Crystal record: Y4Ir2AgAuC2 (I4/mmm)

Y4Ir2AgAuC2 was built from Y2IrAuC (P4/mmm) by replacing 50% of the Au by Ag in an ordered pattern.

Our DFT code relaxed the cell in r2SCAN, with our DFT code's soft PAW datasets, plane waves to 500 eV, Gaussian smearing of 0.1 eV. A copy was also relaxed with the hybrid HSE06 (our DFT code), PBEsol (our DFT code) and the machine-learned potential PET-OMat-S.

Computing times, on virtual CPUs of a shared Intel Xeon server
Method | k-points | One run
r2SCAN (our DFT code) | 6×6×6 | 1.9 min on 1 CPU
PBEsol (our DFT code) | 6×6×6 | 57 s on 1 CPU
rMS-RPBEl (VASP) | 6×6×6 | not given
r2SCAN+SOC (our DFT code) | 6×6×6 | 2.3 min on 2 CPUs
HSE06 (our DFT code) | 6×6×6 | 1.7 min on 8 CPUs
PET-OMat-S | n/a | under 1 s on 1 CPU
One run is the wall time to compute the 10-atom cell from scratch, at fixed geometry with those k-points, plus any analysis of its bands, orbitals and charges, which differs between methods.

The formation energy's elemental references include diamond-cubic C. HSE06 tends to make a metal's bands too wide and its moments too large, so a GGA is often nearer to measurement. The density of states is a broadened average over interpolated bands, and can be 20% or more from the value at the Fermi level itself.

Tetragonal, I4/mmm (No. 139), with a = 7.091 Å, c = 7.679 Å
C 4d (0, 1/2, 1/4)
Y 8f (1/4, 1/4, 1/4)
Ir 4c (0, 1/2, 0)
Ag 2a (0, 0, 0)
Au 2b (0, 0, 1/2)

At 0 K, r2SCAN finds a vibration that is very soft or unstable.

Property | r2SCAN | HSE06 | PBEsol | PET-OMat-S
Formation energy (eV/atom) | −0.747 | −0.735 | −0.635 | −0.667
Volume per atom (Å³) | 19.31 | 19.25 | 18.78 | 19.48
Bulk modulus (GPa) | n/a | 126 | 129 | 115
Density of states within 0.4 eV of E_F (states/eV per atom) | 0.32 | 0.26 | 0.36 | n/a
Shear modulus (GPa) | n/a | 67 | 63 | 55
Debye temperature from elasticity (K) | n/a | 332 | 322 | 304

It has no band gap in r2SCAN. It has none in HSE06 either.